Relaxed structures: AsAl2BN4

Hydrostatic pressure was applied to AsAl2BN4. The atoms and the lattice relaxed at each pressure.

AsAl2BN4 (Cm), unstable to distortion according to a learned potential, relaxed in PBEsol (VASP):
{"group": "Cm", "cell": {"a": 10.918, "b": 2.843, "c": 4.888, "beta": 94.85}, "sites": [["Al", "2a", 0.1799, 0, 0.2938], ["Al", "2a", 0.322, 0.5, 0.7614], ["As", "2a", 0.0636, 0.5, 0.7794], ["B", "2a", 0.4274, 0, 0.2656], ["N", "2a", 0.0791, 0.5, 0.3922], ["N", "2a", 0.1845, 0, 0.9001], ["N", "2a", 0.3364, 0, 0.5023], ["N", "2a", 0.4072, 0.5, 0.1053]]}

AsAl2BN4 (Cm), at 2 GPa, relaxed in PBEsol (VASP):
{"group": "Cm", "cell": {"a": 10.867, "b": 2.833, "c": 4.875, "beta": 94.78}, "sites": [["Al", "2a", 0.1803, 0, 0.2935], ["Al", "2a", 0.3213, 0.5, 0.7616], ["As", "2a", 0.0628, 0.5, 0.7799], ["B", "2a", 0.4278, 0, 0.2657], ["N", "2a", 0.0792, 0.5, 0.3922], ["N", "2a", 0.1846, 0, 0.8997], ["N", "2a", 0.3367, 0, 0.5024], ["N", "2a", 0.4073, 0.5, 0.105]]}

AsAl2BN4 (Cm), at 4 GPa, relaxed in PBEsol (VASP):
{"group": "Cm", "cell": {"a": 10.815, "b": 2.825, "c": 4.863, "beta": 94.68}, "sites": [["Al", "2a", 0.1807, 0, 0.293], ["Al", "2a", 0.3205, 0.5, 0.762], ["As", "2a", 0.0619, 0.5, 0.7802], ["B", "2a", 0.4285, 0, 0.2659], ["N", "2a", 0.0792, 0.5, 0.392], ["N", "2a", 0.1847, 0, 0.8994], ["N", "2a", 0.337, 0, 0.5027], ["N", "2a", 0.4075, 0.5, 0.1047]]}

AsAl2BN4 (Cm), at 6 GPa, relaxed in PBEsol (VASP):
{"group": "Cm", "cell": {"a": 10.769, "b": 2.816, "c": 4.851, "beta": 94.63}, "sites": [["Al", "2a", 0.1811, 0, 0.2927], ["Al", "2a", 0.3199, 0.5, 0.7621], ["As", "2a", 0.0613, 0.5, 0.7806], ["B", "2a", 0.4289, 0, 0.266], ["N", "2a", 0.0792, 0.5, 0.3921], ["N", "2a", 0.1848, 0, 0.8992], ["N", "2a", 0.3373, 0, 0.5029], ["N", "2a", 0.4076, 0.5, 0.1044]]}
